Relaxed structures: Mg3ZnO4

Films of Mg3ZnO4 with (110) faces were cut to different thicknesses. Each has the bulk's composition, and bare surfaces. Indices refer to the conventional cell of the ordered crystal (P4/mmm). On the cubic axes of the simpler crystal in which Mg and Zn aren't told apart, (110) is of the type {100}. The in-plane lattice was held at the bulk's, and all atoms relaxed.

The (110) surface of Mg3ZnO4 (P4/mmm), 4.3 Å film, relaxed in PBE (VASP):
16
Lattice="8.5378 0 0 0 4.2739 0 0 0 15.137" pbc="T T F"
O 0 0 6.418
Mg 2.119 0 6.533
O 4.269 0 6.478
Mg 6.419 0 6.533
Zn 0 2.137 6.527
O 2.146 2.137 6.488
Mg 4.269 2.137 6.546
O 6.392 2.137 6.488
Zn 0 0 8.61
O 2.146 0 8.649
Mg 4.269 0 8.59
O 6.392 0 8.649
Mg 2.119 2.137 8.604
Mg 6.419 2.137 8.604
O 0 2.137 8.719
O 4.269 2.137 8.659

The (110) surface of Mg3ZnO4 (P4/mmm), 6.4 Å film, relaxed in PBE (VASP):
24
Lattice="8.5378 0 0 0 4.2739 0 0 0 17.2739" pbc="T T F"
O 0 0 6.419
Mg 2.125 0 6.535
O 4.269 0 6.492
Mg 6.413 0 6.535
Zn 0 2.137 6.475
O 2.147 2.137 6.494
Mg 4.269 2.137 6.547
O 6.39 2.137 6.494
Zn 0 0 8.637
O 2.156 0 8.637
Mg 4.269 0 8.637
O 6.382 0 8.637
O 0 2.137 8.637
Mg 2.112 2.137 8.637
O 4.269 2.137 8.637
Mg 6.426 2.137 8.637
Mg 2.125 0 10.739
Mg 6.413 0 10.739
Mg 4.269 2.137 10.727
O 4.269 0 10.782
Zn 0 2.137 10.799
O 2.147 2.137 10.78
O 6.39 2.137 10.78
O 0 0 10.855

The (110) surface of Mg3ZnO4 (P4/mmm), 8.5 Å film, relaxed in PBE (VASP):
32
Lattice="8.5378 0 0 0 4.2739 0 0 0 19.4109" pbc="T T F"
O 0 0 6.409
Mg 2.131 0 6.537
O 4.269 0 6.493
Mg 6.407 0 6.537
Zn 0 2.137 6.473
O 2.147 2.137 6.496
O 6.391 2.137 6.496
Mg 4.269 2.137 6.554
Zn 0 0 8.596
O 2.159 0 8.642
Mg 4.269 0 8.641
O 6.379 0 8.642
O 0 2.137 8.64
Mg 2.115 2.137 8.639
O 4.269 2.137 8.647
Mg 6.423 2.137 8.639
O 0 0 10.771
Mg 2.115 0 10.772
O 4.269 0 10.764
Mg 6.423 0 10.772
Zn 0 2.137 10.815
O 2.159 2.137 10.769
Mg 4.269 2.137 10.77
O 6.379 2.137 10.769
Zn 0 0 12.937
O 2.147 0 12.915
Mg 4.269 0 12.857
O 6.391 0 12.915
Mg 2.131 2.137 12.874
O 4.269 2.137 12.918
Mg 6.407 2.137 12.874
O 0 2.137 13.002

The (110) surface of Mg3ZnO4 (P4/mmm), 10.7 Å film, relaxed in PBE (VASP):
40
Lattice="8.5378 0 0 0 4.2739 0 0 0 21.5479" pbc="T T F"
O 0 0 6.407
Mg 2.132 0 6.538
O 4.269 0 6.494
Mg 6.406 0 6.538
Zn 0 2.137 6.467
O 2.148 2.137 6.495
O 6.39 2.137 6.495
Mg 4.269 2.137 6.554
Zn 0 0 8.594
O 2.158 0 8.643
Mg 4.269 0 8.646
O 6.38 0 8.643
O 0 2.137 8.631
Mg 2.12 2.137 8.64
O 4.269 2.137 8.646
Mg 6.418 2.137 8.64
O 0 0 10.774
Mg 2.12 0 10.774
O 4.269 0 10.774
Mg 6.418 0 10.774
Zn 0 2.137 10.774
O 2.162 2.137 10.774
Mg 4.269 2.137 10.774
O 6.376 2.137 10.774
O 2.158 0 12.905
Mg 4.269 0 12.902
O 6.38 0 12.905
O 0 2.137 12.917
Mg 2.12 2.137 12.908
O 4.269 2.137 12.901
Mg 6.418 2.137 12.908
Zn 0 0 12.954
Mg 2.132 0 15.01
Mg 6.406 0 15.01
Mg 4.269 2.137 14.994
O 0 0 15.14
O 4.269 0 15.054
Zn 0 2.137 15.081
O 2.148 2.137 15.053
O 6.39 2.137 15.053
